Relaxed structures: KLaTi2O6

Shear strain was applied to KLaTi2O6 between [001] and [010]. The strain is the decrease of the right angle between them, in hundredths of a radian. Only the atoms relaxed in the strained cells.

KLaTi2O6 (Pmm2), +1.8% shear strain between [001] and [010], relaxed in PBEsol (VASP):
{"group": "Pm", "cell": {"a": 3.887, "b": 3.886, "c": 7.804, "beta": 91.03}, "sites": [["K", "1b", 0.4272, 0.5, 0.5001], ["La", "1b", 0.4259, 0.5, 0], ["O", "1a", 0.425, 0, 0.7714], ["O", "1a", 0.433, 0, 0.2285], ["O", "1a", 0.9284, 0, 0.5], ["O", "1a", 0.9302, 0, 0], ["O", "1b", 0.9244, 0.5, 0.7713], ["O", "1b", 0.9336, 0.5, 0.2286], ["Ti", "1a", 0.9261, 0, 0.7439], ["Ti", "1a", 0.9262, 0, 0.2562]]}

KLaTi2O6 (Pmm2), +3.6% shear strain between [001] and [010], relaxed in PBEsol (VASP):
{"group": "Pm", "cell": {"a": 3.888, "b": 3.886, "c": 7.805, "beta": 92.06}, "sites": [["K", "1b", 0.4278, 0.5, 0.5], ["La", "1b", 0.4271, 0.5, 0], ["O", "1a", 0.4205, 0, 0.7718], ["O", "1a", 0.4361, 0, 0.2282], ["O", "1a", 0.9281, 0, 0.5], ["O", "1a", 0.9288, 0, 0], ["O", "1b", 0.9194, 0.5, 0.7712], ["O", "1b", 0.9373, 0.5, 0.2287], ["Ti", "1a", 0.9274, 0, 0.7438], ["Ti", "1a", 0.9275, 0, 0.2561]]}

KLaTi2O6 (Pmm2), +5.4% shear strain between [001] and [010], relaxed in PBEsol (VASP):
{"group": "Pm", "cell": {"a": 3.889, "b": 3.886, "c": 7.807, "beta": 93.09}, "sites": [["K", "1b", 0.428, 0.5, 0.5], ["La", "1b", 0.4278, 0.5, 0], ["O", "1a", 0.4165, 0, 0.7723], ["O", "1a", 0.4396, 0, 0.2278], ["O", "1a", 0.928, 0, 0.5], ["O", "1a", 0.9281, 0, 0], ["O", "1b", 0.915, 0.5, 0.7712], ["O", "1b", 0.9411, 0.5, 0.2288], ["Ti", "1a", 0.9271, 0, 0.7438], ["Ti", "1a", 0.9288, 0, 0.2562]]}
